Relaxed structures: La2Y3LuO9

One point defect at a time was put into La2Y3LuO9: Y vacancy (site 2 of 3); Lu-on-Y antisite (site 2 of 3); La vacancy (site 1 of 2). The perfect cell has 45 atoms. Its lattice was held, and the atoms relaxed.

La2Y3LuO9 (P3m1), relaxed in r2SCAN:
{"group": "P3m1", "cell": {"a": 3.739, "c": 17.792}, "sites": [["La", "1b", "1/3", "2/3", 0.2622], ["La", "1c", "2/3", "1/3", 0.0762], ["Lu", "1c", "2/3", "1/3", 0.4287], ["O", "1a", 0, 0, 0.3494], ["O", "1a", 0, 0, 0.6643], ["O", "1a", 0, 0, 0.986], ["O", "1b", "1/3", "2/3", 0.1176], ["O", "1b", "1/3", "2/3", 0.4574], ["O", "1b", "1/3", "2/3", 0.7767], ["O", "1c", "2/3", "1/3", 0.2189], ["O", "1c", "2/3", "1/3", 0.5526], ["O", "1c", "2/3", "1/3", 0.873], ["Y", "1b", "1/3", "2/3", 0.5856], ["Y", "1b", "1/3", "2/3", 0.9059], ["Y", "1c", "2/3", "1/3", 0.7454]]}

A neutral Y vacancy (site 2 of 3) in La2Y3LuO9 (P3m1), 45-atom cell, spin-polarized, relaxed in r2SCAN:
{"group": "P31m", "cell": {"a": 6.476, "c": 17.792}, "sites": [["La", "1a", 0, 0, 0.7304], ["La", "2b", "1/3", "2/3", 0.7388], ["La", "3c", 0, 0.3328, 0.924], ["Lu", "3c", 0, 0.3372, 0.5702], ["O", "1a", 0, 0, 0.2723], ["O", "1a", 0, 0, 0.5551], ["O", "1a", 0, 0, 0.8842], ["O", "2b", "1/3", "2/3", 0.2205], ["O", "2b", "1/3", "2/3", 0.5408], ["O", "2b", "1/3", "2/3", 0.8792], ["O", "3c", 0, 0.3168, 0.4482], ["O", "3c", 0, 0.3243, 0.7809], ["O", "3c", 0, 0.3412, 0.1271], ["O", "3c", 0, 0.6162, 0.3374], ["O", "3c", 0, 0.6236, 0.0046], ["O", "3c", 0, 0.6525, 0.652], ["Y", "1a", 0, 0, 0.4062], ["Y", "2b", "1/3", "2/3", 0.0925], ["Y", "2b", "1/3", "2/3", 0.4121], ["Y", "3c", 0, 0.3374, 0.2524]]}

A neutral Y vacancy (site 2 of 3) in La2Y3LuO9 (P3m1), 45-atom cell, spin-polarized, relaxed in PBEsol:
{"group": "P31m", "cell": {"a": 6.442, "c": 17.571}, "sites": [["La", "1a", 0, 0, 0.268], ["La", "2b", "1/3", "2/3", 0.261], ["La", "3c", 0, 0.6674, 0.075], ["Lu", "3c", 0, 0.6639, 0.4291], ["O", "1a", 0, 0, 0.1183], ["O", "1a", 0, 0, 0.4467], ["O", "1a", 0, 0, 0.7273], ["O", "2b", "1/3", "2/3", 0.122], ["O", "2b", "1/3", "2/3", 0.4582], ["O", "2b", "1/3", "2/3", 0.7779], ["O", "3c", 0, 0.3436, 0.3471], ["O", "3c", 0, 0.3749, 0.9979], ["O", "3c", 0, 0.3815, 0.6621], ["O", "3c", 0, 0.6549, 0.8729], ["O", "3c", 0, 0.6741, 0.2188], ["O", "3c", 0, 0.6814, 0.5519], ["Y", "1a", 0, 0, 0.5936], ["Y", "2b", "1/3", "2/3", 0.5881], ["Y", "2b", "1/3", "2/3", 0.9074], ["Y", "3c", 0, 0.6623, 0.7486]]}

A neutral Lu-on-Y antisite (site 2 of 3) in La2Y3LuO9 (P3m1), 45-atom cell, relaxed in r2SCAN:
{"group": "P31m", "cell": {"a": 6.476, "c": 17.792}, "sites": [["La", "1a", 0, 0, 0.7383], ["La", "2b", "1/3", "2/3", 0.7385], ["La", "3c", 0, 0.3324, 0.9249], ["Lu", "1a", 0, 0, 0.0959], ["Lu", "3c", 0, 0.3335, 0.5714], ["O", "1a", 0, 0, 0.2219], ["O", "1a", 0, 0, 0.5424], ["O", "1a", 0, 0, 0.8824], ["O", "2b", "1/3", "2/3", 0.2224], ["O", "2b", "1/3", "2/3", 0.5423], ["O", "2b", "1/3", "2/3", 0.8834], ["O", "3c", 0, 0.3288, 0.1263], ["O", "3c", 0, 0.3334, 0.7815], ["O", "3c", 0, 0.3336, 0.4471], ["O", "3c", 0, 0.6665, 0.6506], ["O", "3c", 0, 0.6675, 0.0146], ["O", "3c", 0, 0.6678, 0.3349], ["Y", "1a", 0, 0, 0.4143], ["Y", "2b", "1/3", "2/3", 0.0937], ["Y", "2b", "1/3", "2/3", 0.4143], ["Y", "3c", 0, 0.3327, 0.254]]}

A neutral Lu-on-Y antisite (site 2 of 3) in La2Y3LuO9 (P3m1), 45-atom cell, relaxed in PBEsol:
{"group": "P31m", "cell": {"a": 6.442, "c": 17.571}, "sites": [["La", "1a", 0, 0, 0.2613], ["La", "2b", "1/3", "2/3", 0.261], ["La", "3c", 0, 0.6676, 0.0753], ["Lu", "1a", 0, 0, 0.905], ["Lu", "3c", 0, 0.6665, 0.4279], ["O", "1a", 0, 0, 0.1181], ["O", "1a", 0, 0, 0.4571], ["O", "1a", 0, 0, 0.7783], ["O", "2b", "1/3", "2/3", 0.1171], ["O", "2b", "1/3", "2/3", 0.4572], ["O", "2b", "1/3", "2/3", 0.7778], ["O", "3c", 0, 0.3323, 0.6652], ["O", "3c", 0, 0.3323, 0.9862], ["O", "3c", 0, 0.3335, 0.3484], ["O", "3c", 0, 0.6664, 0.553], ["O", "3c", 0, 0.6666, 0.2179], ["O", "3c", 0, 0.6707, 0.8743], ["Y", "1a", 0, 0, 0.5858], ["Y", "2b", "1/3", "2/3", 0.5859], ["Y", "2b", "1/3", "2/3", 0.9069], ["Y", "3c", 0, 0.6673, 0.746]]}

A neutral La vacancy (site 1 of 2) in La2Y3LuO9 (P3m1), 45-atom cell, spin-polarized, relaxed in r2SCAN:
{"group": "P31m", "cell": {"a": 6.476, "c": 17.792}, "sites": [["La", "2b", "1/3", "2/3", 0.7398], ["La", "3c", 0, 0.3348, 0.924], ["Lu", "3c", 0, 0.3324, 0.5726], ["O", "1a", 0, 0, 0.2235], ["O", "1a", 0, 0, 0.5458], ["O", "1a", 0, 0, 0.901], ["O", "2b", "1/3", "2/3", 0.2231], ["O", "2b", "1/3", "2/3", 0.5394], ["O", "2b", "1/3", "2/3", 0.8805], ["O", "3c", 0, 0.3303, 0.1271], ["O", "3c", 0, 0.3313, 0.4475], ["O", "3c", 0, 0.3394, 0.782], ["O", "3c", 0, 0.6238, 0.6432], ["O", "3c", 0, 0.6547, 0.015], ["O", "3c", 0, 0.6658, 0.3354], ["Y", "1a", 0, 0, 0.0937], ["Y", "1a", 0, 0, 0.4148], ["Y", "2b", "1/3", "2/3", 0.0938], ["Y", "2b", "1/3", "2/3", 0.4134], ["Y", "3c", 0, 0.3329, 0.2543]]}

A neutral La vacancy (site 1 of 2) in La2Y3LuO9 (P3m1), 45-atom cell, spin-polarized, relaxed in PBEsol:
{"group": "P31m", "cell": {"a": 6.442, "c": 17.571}, "sites": [["La", "2b", "1/3", "2/3", 0.2609], ["La", "3c", 0, 0.6656, 0.0758], ["Lu", "3c", 0, 0.6667, 0.427], ["O", "1a", 0, 0, 0.1019], ["O", "1a", 0, 0, 0.4542], ["O", "1a", 0, 0, 0.7774], ["O", "2b", "1/3", "2/3", 0.1186], ["O", "2b", "1/3", "2/3", 0.4607], ["O", "2b", "1/3", "2/3", 0.7774], ["O", "3c", 0, 0.3337, 0.6656], ["O", "3c", 0, 0.3427, 0.986], ["O", "3c", 0, 0.379, 0.3547], ["O", "3c", 0, 0.6569, 0.2149], ["O", "3c", 0, 0.6681, 0.5535], ["O", "3c", 0, 0.6689, 0.8738], ["Y", "1a", 0, 0, 0.585], ["Y", "1a", 0, 0, 0.9068], ["Y", "2b", "1/3", "2/3", 0.587], ["Y", "2b", "1/3", "2/3", 0.9065], ["Y", "3c", 0, 0.6673, 0.7456]]}
